Relaxed structures: CaTl2O4

In CaTl2O4, one Tl atom in 12 was replaced by Ge, In or Pb. All runs used one cell of 42 atoms, in which the atoms and the lattice relaxed.

CaTl2O4 (Cmcm), relaxed in r2SCAN+rVV10:
{"group": "Cmcm", "cell": {"a": 3.32, "b": 11.035, "c": 10.47}, "sites": [["Ca", "4c", 0, 0.1094, 0.25], ["O", "4a", 0, 0, 0], ["O", "4c", 0, 0.4625, 0.25], ["O", "8f", 0, 0.2804, 0.6174], ["Tl", "8f", 0, 0.3655, 0.0721]]}

Ge substituting for Tl in CaTl2O4 (Cmcm), 1 in 12, relaxed in r2SCAN:
42
Lattice="4.9879 5.5063 -0.0525 -4.9879 5.5063 -0.0525 0 -0.099 10.4897" pbc="T T T"
O 1.663 5.573 -0.037
O -4.732 5.286 0.069
O -1.918 5.286 0.069
Ge -3.325 4.066 0.625
Tl -0.012 4.038 0.741
Tl 3.337 4.038 0.741
O -1.933 2.688 1.115
O 0.27 8.194 1.062
O 1.663 2.385 1.245
O -3.325 4.845 2.343
Ca 1.663 6.784 2.459
O 0.047 5.113 2.573
O 3.278 5.113 2.573
Ca -1.726 6.564 2.624
Ca 0.063 1.058 2.676
O -0.015 7.87 3.904
O -1.647 2.364 3.957
O 1.663 2.354 3.995
Tl -3.325 3.938 4.391
Tl 0.005 3.973 4.439
Tl 3.32 3.973 4.439
O -4.952 5.484 5.019
O -1.698 5.484 5.019
O 1.663 5.388 5.363
Tl -3.325 6.926 5.947
Tl -0.005 6.922 5.928
Tl 3.33 6.922 5.928
O -1.636 8.53 6.405
O 1.663 8.513 6.413
O -0.027 3.023 6.457
Ca 1.663 4.242 7.803
O -3.325 5.844 7.799
Ca 0.018 9.721 7.831
Ca -1.681 4.215 7.884
O -0.044 5.85 7.855
O 3.369 5.85 7.855
O -1.662 8.482 9.221
O 0 2.976 9.273
O 1.663 8.668 9.304
Tl -3.325 6.859 9.701
Tl 0.05 6.964 9.669
Tl 3.275 6.964 9.669

Ge substituting for Tl in CaTl2O4 (Cmcm), 1 in 12, relaxed in PBEsol:
42
Lattice="4.978 5.4944 -0.0512 -4.978 5.4944 -0.0512 0 -0.0966 10.4601" pbc="T T T"
O -4.733 5.275 0.048
O -1.904 5.275 0.048
O 1.659 5.562 -0.027
Ge -3.319 4.055 0.621
Tl -0.01 4.024 0.745
Tl 3.329 4.024 0.745
O -1.924 2.679 1.123
O 0.265 8.174 1.071
O 1.659 2.382 1.252
O -3.319 4.858 2.336
Ca 1.659 6.767 2.45
O 0.047 5.117 2.568
O 3.271 5.117 2.568
Ca -1.721 6.551 2.63
Ca 0.062 1.057 2.681
O -1.647 2.359 3.94
O -0.012 7.854 3.889
O 1.659 2.356 3.978
Tl -3.319 3.933 4.379
Tl 0.003 3.968 4.428
Tl 3.316 3.968 4.428
O 0.035 -0.006 5.034
O -1.694 5.488 4.983
O 1.659 5.365 5.376
Tl -3.319 6.916 5.933
Tl -0.004 6.912 5.917
Tl 3.323 6.912 5.917
O -0.03 3.02 6.45
O -1.63 8.515 6.398
O 1.659 8.502 6.403
Ca 1.659 4.238 7.771
O -3.319 5.816 7.774
O -0.045 5.822 7.833
O 3.364 5.822 7.833
Ca 0.019 9.701 7.823
Ca -1.678 4.207 7.874
O 0.001 2.966 9.24
O -1.66 8.461 9.189
O 1.659 8.64 9.266
Tl 0.047 6.944 9.644
Tl 3.272 6.944 9.644
Tl -3.319 6.849 9.67

Ge substituting for Tl in CaTl2O4 (Cmcm), 1 in 12, relaxed in r2SCAN+rVV10:
42
Lattice="4.9653 5.4852 -0.0482 -4.9653 5.4852 -0.0482 0 -0.0909 10.4494" pbc="T T T"
O 1.655 5.545 -0.038
O -4.72 5.273 0.068
O -1.901 5.273 0.068
Ge -3.31 4.049 0.628
Tl -0.01 4.022 0.743
Tl 3.32 4.022 0.743
O -1.917 2.674 1.124
O 0.261 8.159 1.076
O 1.655 2.378 1.241
O -3.31 4.835 2.336
Ca 1.655 6.762 2.468
O 0.048 5.102 2.566
O 3.262 5.102 2.566
Ca -1.714 6.553 2.608
Ca 0.059 1.068 2.657
O -1.638 2.36 3.941
O -0.017 7.845 3.893
O 1.655 2.349 3.972
Tl -3.31 3.93 4.378
Tl 0.005 3.963 4.422
Tl 3.305 3.963 4.422
O -4.93 5.466 5.008
O -1.69 5.466 5.008
O 1.655 5.375 5.337
Tl -3.31 6.906 5.928
Tl -0.007 6.899 5.913
Tl 3.317 6.899 5.913
O -0.024 3.018 6.439
O -1.631 8.503 6.391
O 1.655 8.483 6.401
Ca 1.655 4.228 7.781
O -3.31 5.819 7.771
O -0.045 5.828 7.83
O 3.355 5.828 7.83
Ca 0.017 9.683 7.806
Ca -1.672 4.197 7.854
O 0 2.972 9.232
O -1.655 8.457 9.184
O 1.655 8.638 9.279
Tl 0.042 6.935 9.643
Tl 3.268 6.935 9.643
Tl -3.31 6.842 9.659

In substituting for Tl in CaTl2O4 (Cmcm), 1 in 12, relaxed in r2SCAN:
42
Lattice="4.9833 5.5127 -0.0033 -4.9833 5.5127 -0.0033 0 -0.0063 10.5242" pbc="T T T"
O 1.661 5.612 0.125
O -4.923 5.564 0.164
O -1.722 5.564 0.164
In -3.322 4.087 0.713
Tl -0.006 4.079 0.746
Tl 3.328 4.079 0.746
O -1.732 2.539 1.184
O 1.661 2.478 1.213
O 0.071 8.052 1.18
Ca 0.012 1.185 2.542
Ca -1.673 6.698 2.538
Ca 1.661 6.739 2.537
O -3.322 5.044 2.613
O 0.01 5.1 2.66
O 3.312 5.1 2.66
O -1.648 2.361 3.999
O 1.661 2.359 4.007
O -0.013 7.874 3.995
Tl -3.322 3.981 4.456
Tl 0 3.978 4.482
Tl 3.323 3.978 4.482
O -1.657 5.411 5.385
O 1.661 5.405 5.416
O -0.004 10.924 5.381
Tl -3.322 6.944 6.002
Tl -0.002 6.943 6.001
Tl 3.325 6.943 6.001
O 1.661 8.547 6.441
O -0.002 3.033 6.471
O -1.659 8.546 6.468
Ca -1.669 4.295 7.809
Ca 1.661 4.301 7.813
Ca 0.008 9.808 7.806
O -3.322 5.929 7.915
O -0.009 5.93 7.938
O 3.331 5.93 7.938
O 0.003 3.127 9.279
O -1.664 8.64 9.276
O 1.661 8.688 9.284
Tl 0.012 7.051 9.748
Tl 3.31 7.051 9.748
Tl -3.322 7.026 9.751

In substituting for Tl in CaTl2O4 (Cmcm), 1 in 12, relaxed in PBEsol:
42
Lattice="4.9727 5.4993 -0.0039 -4.9727 5.4993 -0.0039 0 -0.0073 10.4988" pbc="T T T"
O 0.057 0.074 0.191
O -1.715 5.573 0.187
O 1.658 5.619 0.151
In -3.315 4.084 0.712
Tl -0.006 4.076 0.742
Tl 3.321 4.076 0.742
O -1.725 2.539 1.186
O 1.658 2.482 1.212
O 0.067 8.039 1.183
Ca 0.011 1.185 2.518
Ca -1.669 6.684 2.514
Ca 1.658 6.723 2.517
O -3.315 5.05 2.609
O 0.009 5.105 2.657
O 3.306 5.105 2.657
O -1.646 2.349 3.977
O 1.658 2.346 3.983
O -0.011 7.848 3.973
Tl -3.315 3.964 4.441
Tl -0.001 3.96 4.465
Tl 3.316 3.96 4.465
O -1.654 5.375 5.4
O 1.658 5.369 5.43
O -0.003 10.875 5.396
Tl -3.315 6.92 5.984
Tl -0.002 6.919 5.984
Tl 3.317 6.919 5.984
O 1.658 8.515 6.431
O -0.002 3.015 6.458
O -1.656 8.514 6.454
Ca -1.665 4.283 7.777
Ca 1.658 4.289 7.778
Ca 0.008 9.782 7.773
O -3.315 5.895 7.899
O -0.008 5.897 7.921
O 3.323 5.897 7.921
O 0.002 3.126 9.243
O -1.66 8.625 9.239
O 1.658 8.675 9.252
Tl -3.315 7.016 9.719
Tl 0.011 7.039 9.719
Tl 3.304 7.039 9.719

In substituting for Tl in CaTl2O4 (Cmcm), 1 in 12, relaxed in r2SCAN+rVV10:
42
Lattice="4.9619 5.4932 -0.0022 -4.9619 5.4932 -0.0022 0 -0.004 10.4836" pbc="T T T"
O 1.654 5.588 0.115
O -4.904 5.541 0.152
O -1.712 5.541 0.152
In -3.308 4.07 0.712
Tl -0.005 4.063 0.747
Tl 3.313 4.063 0.747
O -1.723 2.529 1.188
O 1.654 2.468 1.214
O 0.069 8.022 1.186
Ca 0.011 1.188 2.538
Ca -1.664 6.682 2.536
Ca 1.654 6.721 2.538
O -3.308 5.034 2.599
O 0.011 5.089 2.648
O 3.297 5.089 2.648
O -1.641 2.356 3.982
O 1.654 2.355 3.988
O -0.013 7.85 3.98
Tl -3.308 3.972 4.439
Tl 0 3.968 4.465
Tl 3.308 3.968 4.465
O -1.65 5.396 5.357
O 1.654 5.389 5.389
O -0.003 10.889 5.355
Tl -3.308 6.923 5.982
Tl -0.002 6.923 5.983
Tl 3.31 6.923 5.983
O 1.654 8.52 6.425
O -0.002 3.025 6.453
O -1.652 8.518 6.451
Ca -1.662 4.277 7.786
Ca 1.654 4.285 7.789
Ca 0.008 9.77 7.784
O -3.308 5.903 7.883
O -0.009 5.905 7.906
O 3.317 5.905 7.906
O 0.003 3.116 9.241
O -1.657 8.609 9.239
O 1.654 8.654 9.248
Tl -3.308 7.002 9.711
Tl 0.01 7.023 9.713
Tl 3.298 7.023 9.713

In substituting for Tl in CaTl2O4 (Cmcm), 1 in 12, relaxed in HSE06:
42
Lattice="4.9744 5.4935 -0.0041 -4.9744 5.4935 -0.0041 0 -0.0078 10.4987" pbc="T T T"
O 1.658 5.584 0.123
O -4.915 5.538 0.163
O -1.717 5.538 0.163
In -3.316 4.069 0.71
Tl -0.007 4.063 0.741
Tl 3.323 4.063 0.741
O -1.726 2.527 1.164
O 1.658 2.475 1.197
O 0.067 8.021 1.16
Ca 0.012 1.168 2.538
Ca -1.67 6.662 2.534
Ca 1.658 6.7 2.525
O -3.316 5.008 2.618
O 0.009 5.056 2.654
O 3.307 5.056 2.654
O -1.644 2.364 4.004
O 1.658 2.362 4.016
O -0.014 7.857 4
Tl -3.316 3.964 4.45
Tl -0.001 3.963 4.476
Tl 3.317 3.963 4.476
O -1.652 5.406 5.364
O 1.658 5.4 5.392
O -0.006 10.9 5.36
Tl -3.316 6.921 5.986
Tl -0.002 6.92 5.981
Tl 3.319 6.92 5.981
O -0.003 3.017 6.44
O -1.655 8.511 6.436
O 1.658 8.511 6.407
Ca -1.666 4.292 7.789
Ca 1.658 4.295 7.795
Ca 0.008 9.786 7.785
O -3.316 5.932 7.897
O -0.007 5.931 7.917
O 3.324 5.931 7.917
O 0.003 3.104 9.274
O -1.661 8.598 9.27
O 1.658 8.642 9.265
Tl -3.316 6.998 9.735
Tl 0.014 7.028 9.724
Tl 3.302 7.028 9.724

Pb substituting for Tl in CaTl2O4 (Cmcm), 1 in 12, relaxed in r2SCAN:
42
Lattice="5.0042 5.5412 -0.0101 -5.0042 5.5412 -0.0101 0 -0.019 10.5748" pbc="T T T"
O 1.668 5.658 0.108
O -4.946 5.588 0.158
O -1.727 5.588 0.158
Pb -3.336 4.116 0.723
Tl 0.025 4.105 0.745
Tl 3.311 4.105 0.745
O -1.739 2.541 1.189
O 1.668 2.471 1.202
O 0.071 8.082 1.179
Ca 0.004 1.211 2.586
O -3.336 5.088 2.645
Ca 1.668 6.743 2.582
Ca -1.672 6.752 2.575
O -0.003 5.125 2.657
O 3.339 5.125 2.657
O -1.665 2.381 4.019
O 1.668 2.372 4.016
O -0.003 7.922 4.009
Tl -3.336 3.991 4.523
Tl 0.001 4.002 4.503
Tl 3.335 4.002 4.503
O -1.675 5.432 5.39
O 1.668 5.436 5.402
O 0.007 10.973 5.38
Tl -3.336 6.976 6.02
Tl -0.005 6.969 6.019
Tl 3.341 6.969 6.019
O 0.002 3.037 6.499
O -1.67 8.579 6.489
O 1.668 8.56 6.508
Ca -1.668 4.309 7.814
Ca 1.668 4.319 7.82
Ca 0 9.851 7.804
O -3.336 5.941 7.949
O -0.009 5.937 7.954
O 3.345 5.937 7.954
O -0.013 3.135 9.329
O -1.656 8.676 9.319
O 1.668 8.719 9.316
Tl -0.002 7.049 9.776
Tl 3.338 7.049 9.776
Tl -3.336 7.079 9.758

Pb substituting for Tl in CaTl2O4 (Cmcm), 1 in 12, relaxed in PBEsol:
42
Lattice="4.993 5.5275 -0.0113 -4.993 5.5275 -0.0113 0 -0.0214 10.5452" pbc="T T T"
O 1.664 5.666 0.137
O 0.054 0.071 0.192
O -1.718 5.599 0.18
Pb -3.329 4.114 0.721
Tl 0.025 4.101 0.74
Tl 3.304 4.101 0.74
O -1.731 2.542 1.191
O 1.664 2.476 1.201
O 0.067 8.069 1.179
Ca 0.004 1.209 2.561
O -3.329 5.095 2.645
Ca -1.668 6.737 2.55
Ca 1.664 6.723 2.559
O -0.005 5.127 2.653
O 3.333 5.127 2.653
O -1.663 2.368 3.995
O 1.664 2.359 3.991
O -0.002 7.895 3.984
Tl -3.329 3.971 4.504
Tl 0.001 3.982 4.484
Tl 3.328 3.982 4.484
O -1.671 5.397 5.4
O 1.664 5.401 5.411
O 0.006 10.925 5.389
Tl -0.005 6.943 5.999
Tl 3.333 6.943 5.999
Tl -3.329 6.95 5.999
O 0.002 3.018 6.483
O -1.666 8.546 6.472
O 1.664 8.527 6.493
Ca -1.664 4.297 7.776
Ca 1.664 4.304 7.781
Ca -0.001 9.824 7.765
O -3.329 5.907 7.929
O -0.008 5.903 7.935
O 3.336 5.903 7.935
O -0.013 3.131 9.288
O -1.652 8.659 9.277
O 1.664 8.701 9.274
Tl -0.001 7.038 9.742
Tl 3.33 7.038 9.742
Tl -3.329 7.067 9.722

Pb substituting for Tl in CaTl2O4 (Cmcm), 1 in 12, relaxed in r2SCAN+rVV10:
42
Lattice="4.9829 5.5221 -0.0078 -4.9829 5.5221 -0.0078 0 -0.0147 10.5316" pbc="T T T"
O -4.927 5.567 0.148
O -1.717 5.567 0.148
O 1.661 5.634 0.098
Pb -3.322 4.099 0.724
Tl 0.026 4.087 0.746
Tl 3.296 4.087 0.746
O -1.731 2.53 1.194
O 1.661 2.46 1.203
O 0.07 8.052 1.186
Ca 0.003 1.213 2.582
O -3.322 5.079 2.633
O -0.004 5.114 2.645
O 3.326 5.114 2.645
Ca -1.664 6.735 2.574
Ca 1.661 6.725 2.584
O -1.659 2.378 4.001
O 1.661 2.37 3.997
O -0.002 7.9 3.993
Tl -3.322 3.982 4.505
Tl 0.001 3.992 4.486
Tl 3.321 3.992 4.486
O -1.668 5.421 5.358
O 1.661 5.425 5.37
O 0.007 10.943 5.35
Tl -0.005 6.949 6
Tl 3.327 6.949 6
Tl -3.322 6.957 6.001
O 0.002 3.031 6.481
O 1.661 8.535 6.493
O -1.663 8.553 6.473
Ca -1.66 4.291 7.791
Ca 1.661 4.302 7.801
Ca -0.001 9.813 7.783
O -3.322 5.916 7.916
O -0.009 5.913 7.922
O 3.331 5.913 7.922
O -0.012 3.127 9.288
O -1.649 8.649 9.28
O 1.661 8.689 9.279
Tl -0.003 7.025 9.74
Tl 3.325 7.025 9.74
Tl -3.322 7.055 9.718
